Relaxed structures: Mn2Fe3Ni3

In Mn2Fe3Ni3, a fraction x of the Mn atoms was replaced by Co. Every composition used one cell of 16 atoms with 4 of these sites, and the atoms and the lattice relaxed.

Mn2Fe3Ni3 (P4mm), spin-polarized, relaxed in r2SCAN:
{"group": "P4mm", "cell": {"a": 3.607, "c": 7.372}, "sites": [["Fe", "1b", 0.5, 0.5, 0.9957], ["Fe", "2c", 0, 0.5, 0.2499], ["Mn", "1a", 0, 0, 0.5196], ["Mn", "1a", 0, 0, 0.9806], ["Ni", "1b", 0.5, 0.5, 0.5071], ["Ni", "2c", 0, 0.5, 0.7486]]}

MnCoFe3Ni3 (I4mm), spin-polarized, relaxed in PBEsol:
{"group": "I4mm", "cell": {"a": 4.886, "c": 14.443}, "sites": [["Co", "2a", 0, 0, 0.749], ["Co", "2a", 0, 0, 0.9997], ["Fe", "4b", 0, 0.5, 0.4955], ["Fe", "8c", 0.2494, 0.2494, 0.6262], ["Mn", "2a", 0, 0, 0.2564], ["Mn", "2a", 0, 0, 0.4956], ["Ni", "4b", 0, 0.5, 0.2522], ["Ni", "8c", 0.2467, 0.2467, 0.8748]]}

MnCo3Fe6Ni6 (I4mm), spin-polarized, relaxed in PBEsol:
{"group": "I4mm", "cell": {"a": 4.894, "c": 14.235}, "sites": [["Co", "2a", 0, 0, 0.2509], ["Co", "2a", 0, 0, 0.7504], ["Co", "2a", 0, 0, 0.9982], ["Fe", "4b", 0, 0.5, 0.4967], ["Fe", "8c", 0.2495, 0.2495, 0.128], ["Mn", "2a", 0, 0, 0.4971], ["Ni", "4b", 0, 0.5, 0.2509], ["Ni", "8c", 0.2494, 0.2494, 0.874]]}

Co2Fe3Ni3 (P4mm), spin-polarized, relaxed in r2SCAN:
{"group": "P4mm", "cell": {"a": 3.475, "c": 7.367}, "sites": [["Co", "1a", 0, 0, 0.5101], ["Co", "1a", 0, 0, 0.9895], ["Fe", "1b", 0.5, 0.5, 0.9896], ["Fe", "2c", 0, 0.5, 0.256], ["Ni", "1b", 0.5, 0.5, 0.5062], ["Ni", "2c", 0, 0.5, 0.7463]]}

Co2Fe3Ni3 (P4mm), spin-polarized, relaxed in PBEsol:
{"group": "P4mm", "cell": {"a": 3.459, "c": 7.136}, "sites": [["Co", "1b", 0.5, 0.5, 0.5033], ["Co", "1b", 0.5, 0.5, 0.9952], ["Fe", "1a", 0, 0, 0.9914], ["Fe", "2c", 0, 0.5, 0.2557], ["Ni", "1a", 0, 0, 0.5022], ["Ni", "2c", 0, 0.5, 0.7482]]}
